Relaxed structures: AgZnVO4

Films of AgZnVO4 with (100) faces were cut to different thicknesses. Each has the bulk's composition, and bare surfaces. The in-plane lattice was held at the bulk's, and all atoms relaxed.

The (100) surface of AgZnVO4 (I-4), 5.1 Å film, relaxed in HSE06:
14
Lattice="5.177 0 0 0 8.1855 0 0 0 17.8075" pbc="T T F"
O 0.806 5.212 6.485
O 3.871 6.974 6.758
V 5.132 6.129 7.528
Ag 2.511 4.407 7.643
Zn 2.716 7.86 7.919
O 0.994 7.268 8.337
O 4.391 5.123 8.761
O 3.374 1.031 9.047
O 1.595 3.175 9.47
Zn 5.05 3.767 9.888
Ag 0.077 0.314 10.164
V 2.633 2.037 10.28
O 3.895 2.881 11.049
O 1.782 1.119 11.323

The (100) surface of AgZnVO4 (I-4), 5.1 Å film, relaxed in PBEsol:
14
Lattice="5.0555 0 0 0 8.1854 0 0 0 17.8075" pbc="T T F"
O 0.816 5.078 6.575
O 3.786 6.925 6.692
V 5.015 6.091 7.558
Ag 2.466 4.535 7.823
Zn 2.702 7.862 7.858
O 0.991 7.292 8.305
O 3.314 1.098 8.912
O 4.269 5.191 8.895
O 1.536 3.199 9.503
Zn 4.881 3.769 9.949
Ag 0.061 0.443 9.984
V 2.568 1.998 10.249
O 3.797 2.832 11.115
O 1.712 0.985 11.232

The (100) surface of AgZnVO4 (I-4), 5.1 Å film, relaxed in r2SCAN:
14
Lattice="5.112 0 0 0 8.1608 0 0 0 17.8075" pbc="T T F"
O 0.782 5.058 6.572
O 3.794 6.882 6.712
V 5.062 6.085 7.552
Ag 2.503 4.461 7.776
Zn 2.716 7.868 7.852
O 0.995 7.292 8.264
O 3.342 1.118 8.907
O 4.326 5.199 8.9
O 1.561 3.212 9.543
Ag 0.053 0.38 10.031
Zn 4.952 3.787 9.956
V 2.606 2.004 10.255
O 3.874 2.802 11.095
O 1.774 0.978 11.235

The (100) surface of AgZnVO4 (I-4), 7.6 Å film, relaxed in HSE06:
21
Lattice="5.177 0 0 0 8.1855 0 0 0 20.3352" pbc="T T F"
O 0.863 5.201 6.489
O 3.94 7.003 6.713
V 5.169 6.127 7.508
Ag 2.537 4.375 7.682
Zn 2.747 7.866 7.841
O 1.048 7.261 8.328
O 4.404 5.134 8.718
O 3.352 1.076 8.984
O 1.435 3.021 9.406
V 2.588 2.05 10.168
Zn 0 4.111 10.168
Ag 0 8.169 10.168
O 3.742 3.021 10.929
O 1.825 1.076 11.351
O 0.773 5.134 11.617
O 4.129 7.261 12.007
Zn 2.43 7.866 12.494
Ag 2.64 4.375 12.653
V 0.008 6.127 12.827
O 1.237 7.003 13.622
O 4.314 5.201 13.846

The (100) surface of AgZnVO4 (I-4), 7.6 Å film, relaxed in PBEsol:
21
Lattice="5.0555 0 0 0 8.1854 0 0 0 20.3352" pbc="T T F"
O 0.86 5.149 6.527
O 3.842 7.01 6.686
V 5.038 6.116 7.537
Ag 2.443 4.484 7.805
Zn 2.737 7.86 7.893
O 1.036 7.275 8.363
O 4.255 5.152 8.786
O 3.349 1.068 9.004
O 1.393 3.022 9.349
V 2.528 2.041 10.168
Zn 0 4.082 10.168
Ag 0 8.06 10.168
O 3.663 3.022 10.986
O 1.706 1.068 11.332
O 0.8 5.152 11.549
O 4.019 7.275 11.972
Zn 2.318 7.86 12.442
Ag 2.613 4.484 12.53
V 0.017 6.116 12.798
O 1.214 7.01 13.649
O 4.196 5.149 13.808

The (100) surface of AgZnVO4 (I-4), 7.6 Å film, relaxed in r2SCAN:
21
Lattice="5.112 0 0 0 8.1608 0 0 0 20.3352" pbc="T T F"
O 0.845 5.129 6.508
O 3.866 6.974 6.677
V 5.089 6.103 7.512
Ag 2.48 4.414 7.767
Zn 2.737 7.84 7.851
O 1.034 7.262 8.323
O 4.314 5.154 8.772
O 3.348 1.063 8.984
O 1.399 3.011 9.381
V 2.556 2.035 10.168
Zn 0 4.099 10.168
Ag 0 8.095 10.168
O 3.713 3.011 10.954
O 1.764 1.063 11.352
O 0.798 5.154 11.563
O 4.078 7.262 12.012
Zn 2.375 7.84 12.484
Ag 2.632 4.414 12.568
V 0.023 6.103 12.824
O 1.246 6.974 13.658
O 4.267 5.129 13.827

The (100) surface of AgZnVO4 (I-4), 10.1 Å film, relaxed in HSE06:
28
Lattice="5.177 0 0 0 8.1855 0 0 0 22.863" pbc="T T F"
O 0.86 5.221 6.445
O 3.929 7.009 6.692
V 5.164 6.134 7.475
Ag 2.532 4.38 7.627
Zn 2.74 7.862 7.835
O 1.036 7.262 8.309
O 4.399 5.124 8.673
O 3.374 1.076 8.958
O 1.449 3.028 9.375
V 2.596 2.045 10.137
Zn 5.17 4.099 10.108
Ag 0.003 8.17 10.186
O 3.756 3.016 10.918
O 1.83 1.059 11.29
O 0.758 5.152 11.573
O 4.009 7.109 11.945
Ag 2.586 4.077 12.677
V 5.17 6.137 12.726
Zn 2.595 0.006 12.755
O 1.14 7.121 13.488
O 4.392 5.169 13.905
O 3.366 1.031 14.19
O 1.552 3.169 14.554
Zn 5.026 3.769 15.028
Ag 0.057 0.287 15.236
V 2.601 2.041 15.388
O 3.837 2.916 16.171
O 1.728 1.129 16.418

The (100) surface of AgZnVO4 (I-4), 10.1 Å film, relaxed in PBEsol:
28
Lattice="5.0555 0 0 0 8.1854 0 0 0 22.863" pbc="T T F"
O 0.864 5.154 6.537
O 3.836 7.002 6.695
V 5.041 6.121 7.547
Ag 2.46 4.503 7.802
Zn 2.727 7.86 7.895
O 1.027 7.285 8.371
O 4.265 5.158 8.805
O 3.363 1.097 8.959
O 1.405 3.041 9.351
V 2.535 2.038 10.148
Zn 0.009 4.087 10.174
Ag 5.016 8.111 10.186
O 3.684 3.004 10.996
O 1.71 1.021 11.258
O 0.817 5.114 11.605
O 3.899 7.097 11.867
Ag 2.567 4.018 12.677
V 5.049 6.131 12.715
Zn 2.518 8.18 12.689
O 1.122 7.134 13.512
O 4.22 5.19 13.904
O 3.318 1.065 14.058
O 1.5 3.192 14.492
Zn 4.856 3.768 14.968
Ag 0.068 0.411 15.061
V 2.543 2.028 15.316
O 3.747 2.91 16.168
O 1.663 1.062 16.326

The (100) surface of AgZnVO4 (I-4), 10.1 Å film, relaxed in r2SCAN:
28
Lattice="5.112 0 0 0 8.1608 0 0 0 22.863" pbc="T T F"
O 0.853 5.142 6.496
O 3.867 6.974 6.674
V 5.096 6.11 7.505
Ag 2.496 4.428 7.74
Zn 2.735 7.843 7.847
O 1.033 7.27 8.319
O 4.325 5.155 8.766
O 3.372 1.087 8.94
O 1.41 3.024 9.358
V 2.56 2.032 10.135
Zn 5.109 4.085 10.145
Ag 5.086 8.112 10.183
O 3.72 3 10.958
O 1.764 1.025 11.27
O 0.792 5.105 11.593
O 3.949 7.08 11.905
Zn 2.559 0.004 12.718
Ag 2.582 4.031 12.68
V 5.108 6.112 12.728
O 1.146 7.105 13.505
O 4.296 5.167 13.923
O 3.343 1.075 14.097
O 1.523 3.19 14.544
Zn 4.933 3.762 15.016
Ag 0.06 0.348 15.123
V 2.572 2.03 15.358
O 3.801 2.893 16.189
O 1.703 1.062 16.367

The (100) surface of AgZnVO4 (I-4), 12.6 Å film, relaxed in HSE06:
35
Lattice="5.177 0 0 0 8.1855 0 0 0 25.3908" pbc="T T F"
O 0.862 5.217 6.421
O 3.933 7.008 6.66
V 5.168 6.135 7.447
Ag 2.538 4.384 7.604
Zn 2.744 7.867 7.798
O 1.042 7.266 8.274
O 4.403 5.132 8.651
O 3.377 1.086 8.918
O 1.441 3.026 9.338
V 2.593 2.049 10.098
Zn 5.17 4.099 10.086
Ag 5.174 8.174 10.144
O 3.744 3.023 10.885
O 1.829 1.055 11.248
O 0.778 5.148 11.543
O 4.022 7.111 11.917
Ag 2.588 4.072 12.695
V 0 6.127 12.695
Zn 2.588 8.181 12.695
O 1.155 7.111 13.474
O 4.399 5.148 13.848
O 3.348 1.055 14.143
O 1.433 3.023 14.506
Ag 0.003 8.174 15.246
V 2.584 2.049 15.292
Zn 0.007 4.099 15.305
O 3.736 3.026 16.053
O 1.8 1.086 16.473
O 0.774 5.132 16.739
O 4.135 7.266 17.116
Zn 2.433 7.867 17.593
Ag 2.639 4.384 17.787
V 0.009 6.135 17.944
O 1.244 7.008 18.731
O 4.315 5.217 18.969

The (100) surface of AgZnVO4 (I-4), 12.6 Å film, relaxed in PBEsol:
35
Lattice="5.0555 0 0 0 8.1854 0 0 0 25.3908" pbc="T T F"
O 0.863 5.153 6.536
O 3.84 7.009 6.693
V 5.041 6.122 7.545
Ag 2.455 4.499 7.803
Zn 2.731 7.862 7.895
O 1.032 7.283 8.369
O 4.26 5.16 8.799
O 3.362 1.095 8.967
O 1.396 3.031 9.35
V 2.533 2.041 10.153
Zn 0.003 4.085 10.167
Ag 5.033 8.133 10.178
O 3.673 3.017 10.994
O 1.718 1.028 11.276
O 0.833 5.144 11.563
O 3.914 7.121 11.866
Zn 2.528 0.002 12.695
Ag 2.528 4.055 12.695
V 0 6.131 12.695
O 1.142 7.121 13.524
O 4.222 5.144 13.828
O 3.337 1.028 14.114
O 1.382 3.017 14.397
V 2.522 2.041 15.238
Zn 5.052 4.085 15.223
Ag 0.023 8.133 15.213
O 3.659 3.031 16.041
O 1.693 1.095 16.424
O 0.795 5.16 16.592
O 4.024 7.283 17.022
Zn 2.325 7.862 17.496
Ag 2.6 4.499 17.587
V 0.014 6.122 17.846
O 1.215 7.009 18.698
O 4.192 5.153 18.855

The (100) surface of AgZnVO4 (I-4), 12.6 Å film, relaxed in r2SCAN:
35
Lattice="5.112 0 0 0 8.1608 0 0 0 25.3908" pbc="T T F"
O 0.854 5.142 6.481
O 3.872 6.979 6.657
V 5.099 6.112 7.488
Ag 2.494 4.428 7.73
Zn 2.74 7.846 7.831
O 1.038 7.271 8.302
O 4.324 5.158 8.748
O 3.373 1.089 8.93
O 1.402 3.016 9.341
V 2.559 2.036 10.122
Zn 5.108 4.085 10.128
Ag 5.096 8.128 10.159
O 3.71 3.013 10.94
O 1.77 1.03 11.267
O 0.813 5.127 11.547
O 3.958 7.092 11.885
Ag 2.556 4.047 12.695
V 0 6.108 12.695
Zn 2.556 8.155 12.695
O 1.154 7.092 13.506
O 4.299 5.127 13.844
O 3.342 1.03 14.124
O 1.402 3.013 14.451
Ag 0.016 8.128 15.232
V 2.553 2.036 15.269
Zn 0.005 4.085 15.263
O 3.71 3.016 16.05
O 1.739 1.089 16.461
O 0.788 5.158 16.643
O 4.074 7.271 17.088
Zn 2.372 7.846 17.559
Ag 2.618 4.428 17.661
V 0.013 6.112 17.903
O 1.24 6.979 18.734
O 4.258 5.142 18.91
